Computed properties of K2CaHfS4 (P2/m)

K2CaHfS4 was derived from K2MgZrS4 (P2/m) by replacing Mg by Ca, then replacing Zr by Hf.

Method
Our DFT code relaxed the cell in HSE06, with our DFT code's soft PAW datasets, plane waves to 420 eV, Gaussian smearing of 0.02 eV. That geometry also served for G0W0@HSE06 (VASP). A copy was also relaxed with r2SCAN (our DFT code).

Computing times, on virtual CPUs of a shared AMD EPYC server
Method | k-points | One run
HSE06 (our DFT code) | 4×7×4 | 72 s on 2 CPUs
r2SCAN (our DFT code) | 4×7×4 | 53 s on 1 CPU
r2SCAN+D3(BJ)-ATM (our DFT code) | 4×7×4 | 69 s on 1 CPU
sX-LDA (VASP) | 3×4×3 | not given
G0W0@HSE06 (VASP) | 2×4×2 | not given
QSGW (VASP) | 2×3×1 | not given
One run is the wall time to compute the 8-atom cell from scratch, at fixed geometry with those k-points, plus any analysis of its bands, orbitals and charges, which differs between methods. Semilocal runs correct the energies, forces and stresses of sX-LDA (VASP) for a coarse k-mesh, and a single run's time leaves them out.

The G0W0@HSE06 gap is rough, as its basis and k-mesh aren't fully converged. The formation energy's elemental references include the S8 molecule.

Properties
Property | HSE06 | G0W0@HSE06 | r2SCAN
Band gap (eV) | 2.26 | 2.98 | 1.66
Formation energy (eV/atom) | −1.803 | n/a | −1.925
Volume per atom (Å³) | 24.71 | n/a | 24.59
Harmonic-mean electron mass (m_e) | n/a | n/a | 0.594
Harmonic-mean hole mass (m_e) | n/a | n/a | 0.61

In HSE06 the gap is direct. QSGW tends to overestimate gaps. The self-consistent QSGW in the program VASP gives a band gap of 3.28 eV.

Stability
At 0 K, HSE06 finds no imaginary vibration at the zone centre, though local-orbital vdW-DF2 in the program SIESTA finds it unstable, with imaginary vibration at the zone centre (down to 25i cm⁻¹).

Structure
data_K2CaHfS4
_symmetry_space_group_name_H-M 'P2/m'
_symmetry_Int_Tables_number 10
_cell_length_a 6.931
_cell_length_b 3.917
_cell_length_c 7.612
_cell_angle_alpha 90
_cell_angle_beta 106.97
_cell_angle_gamma 90
loop_
_atom_site_label
_atom_site_fract_x
_atom_site_fract_y
_atom_site_fract_z
Ca1 0 0.5 0.5
S1 0.2619 0 0.6979
S2 0.2896 0.5 0.3052
K1 0 0 0
K2 0.5 0.5 0
Hf1 0.5 0 0.5